Relaxed structures: In3GaAs2Sb2

A uniaxial stress strained In3GaAs2Sb2 along [11-20]. Positive strain is tensile. Indices refer to the conventional cell of the ordered crystal (R3m). The atoms and the rest of the lattice relaxed, so that the only stress is the imposed one.

In3GaAs2Sb2 (R3m), -1% uniaxial strain along [11-20], relaxed in PBE (VASP):
{"group": "Cm", "cell": {"a": 7.757, "b": 4.417, "c": 14.826, "beta": 99.8}, "sites": [["As", "2a", 0.0018, 0, 0.0037], ["As", "2a", 0.2495, 0.5, 0.246], ["Ga", "2a", 0.0616, 0.5, 0.6878], ["In", "2a", 0.0623, 0, 0.1874], ["In", "2a", 0.3089, 0.5, 0.4288], ["In", "2a", 0.3145, 0, 0.9447], ["Sb", "2a", 0.0023, 0.5, 0.504], ["Sb", "2a", 0.2491, 0, 0.7476]]}

In3GaAs2Sb2 (R3m), -0.5% uniaxial strain along [11-20], relaxed in PBE (VASP):
{"group": "Cm", "cell": {"a": 7.745, "b": 4.439, "c": 14.817, "beta": 99.91}, "sites": [["As", "2a", 0.0015, 0, 0.0036], ["As", "2a", 0.2491, 0.5, 0.246], ["Ga", "2a", 0.062, 0.5, 0.6879], ["In", "2a", 0.0624, 0, 0.1875], ["In", "2a", 0.3092, 0.5, 0.4289], ["In", "2a", 0.3147, 0, 0.9448], ["Sb", "2a", 0.0019, 0.5, 0.5039], ["Sb", "2a", 0.2491, 0, 0.7475]]}

In3GaAs2Sb2 (R3m), +0.5% uniaxial strain along [11-20], relaxed in PBE (VASP):
{"group": "Cm", "cell": {"a": 7.711, "b": 4.484, "c": 14.806, "beta": 100.13}, "sites": [["As", "2a", 0.0008, 0, 0.0035], ["As", "2a", 0.2481, 0.5, 0.2458], ["Ga", "2a", 0.0632, 0.5, 0.688], ["In", "2a", 0.0627, 0, 0.1877], ["In", "2a", 0.3102, 0.5, 0.4291], ["In", "2a", 0.3152, 0, 0.945], ["Sb", "2a", 0.0006, 0.5, 0.5037], ["Sb", "2a", 0.2492, 0, 0.7473]]}

In3GaAs2Sb2 (R3m), +1% uniaxial strain along [11-20], relaxed in PBE (VASP):
{"group": "Cm", "cell": {"a": 7.698, "b": 4.506, "c": 14.798, "beta": 100.25}, "sites": [["As", "2a", 0.0006, 0, 0.0034], ["As", "2a", 0.2478, 0.5, 0.2457], ["Ga", "2a", 0.0636, 0.5, 0.688], ["In", "2a", 0.0628, 0, 0.1878], ["In", "2a", 0.3104, 0.5, 0.4292], ["In", "2a", 0.3154, 0, 0.9451], ["Sb", "2a", 0.0002, 0.5, 0.5035], ["Sb", "2a", 0.2491, 0, 0.7473]]}

In3GaAs2Sb2 (R3m), +1% uniaxial strain along [11-20], other dimensions held, relaxed in PBE (VASP):
{"group": "Cm", "cell": {"a": 7.728, "b": 4.506, "c": 14.811, "beta": 100.02}, "sites": [["As", "2a", 0.2522, 0, 0.7542], ["As", "2a", 0.4994, 0.5, 0.9966], ["Ga", "2a", 0.4365, 0, 0.312], ["In", "2a", 0.1846, 0.5, 0.0549], ["In", "2a", 0.1895, 0, 0.5708], ["In", "2a", 0.4372, 0.5, 0.8122], ["Sb", "2a", 0.2509, 0.5, 0.2528], ["Sb", "2a", 0.4997, 0, 0.4965]]}
